Relaxed structures: U3O8

The crystal structure of U3O8 was changed from Cmmm to P-62m, Amm2 or C222. The composition was held, and the atoms and the lattice relaxed within each structure's symmetry.

U3O8 (P-62m), started as P-62m, spin-polarized, relaxed in PBEsol:
{"group": "P-62m", "cell": {"a": 6.761, "c": 4.124}, "sites": [["O", "2c", "1/3", "2/3", 0], ["O", "3f", 0, 0.7451, 0], ["O", "3g", 0, 0.3587, 0.5], ["U", "3f", 0, 0.3528, 0]]}

U3O8 (P-62m), started as P-62m, spin-polarized, relaxed in r2SCAN:
{"group": "P-62m", "cell": {"a": 6.804, "c": 4.136}, "sites": [["O", "2c", "1/3", "2/3", 0], ["O", "3f", 0, 0.7471, 0], ["O", "3g", 0, 0.3591, 0.5], ["U", "3f", 0, 0.3514, 0]]}
